NiCu8Sb3 (I-4m2)

This crystal was derived from NiCu8Sn3 (I-4m2; itself made from Cu3Sn by substitution) by replacing Sn by Sb.

Method
We optimised the atoms and lattice with plane-wave PBEsol in VASP, keeping the symmetry.

Computing times, on virtual CPUs of a shared server
Method | k-points | One run
PBEsol (VASP) | 7×7×7 | 3.3 min on 6 CPUs
r2SCAN (VASP) | 7×7×7 | 8.1 min on 8 CPUs
One run is the wall time to compute the 12-atom cell from scratch, at fixed geometry with those k-points, plus any analysis of its bands, orbitals and charges, which differs between methods.

The cell's proportions changed by 38% as it relaxed. The density of states is a broadened average over interpolated bands, and can be 20% or more from the value at the Fermi level itself. The orbitals' densities at the program's own Fermi level add up to more than the PBEsol density of states. Two such values in three are over 10% too low, and some by half. The properties listed below are for a state with no moment on Ni.

Properties
Method | Formation energy (eV/atom) | Volume per atom (Å³) | Density of states within 0.4 eV of E_F (states/eV per atom)
PBEsol | 0.062 | 13.97 | 0.36

It has no band gap in PBEsol. Local-orbital PBE in the program CP2K disagrees on the volume per atom, giving 15.11 Å³. The machine-learned potential SevenNet-0 has no result, as it relaxes the parent to another structure.

Stability
In PBEsol it is unstable against its elements.

Structure
data_NiCu8Sb3
_symmetry_space_group_name_H-M 'I-4m2'
_symmetry_Int_Tables_number 119
_cell_length_a 3.841
_cell_length_b 3.841
_cell_length_c 22.72
_cell_angle_alpha 90
_cell_angle_beta 90
_cell_angle_gamma 90
loop_
_atom_site_label
_atom_site_fract_x
_atom_site_fract_y
_atom_site_fract_z
Ni1 0 0.5 0.25
Cu1 0 0 0.1677
Cu2 0.5 0 0.25
Cu3 0.5 0 0.0851
Cu4 0 0.5 0.0849
Cu5 0 0 0.5
Sb1 0 0 0
Sb2 0 0 0.33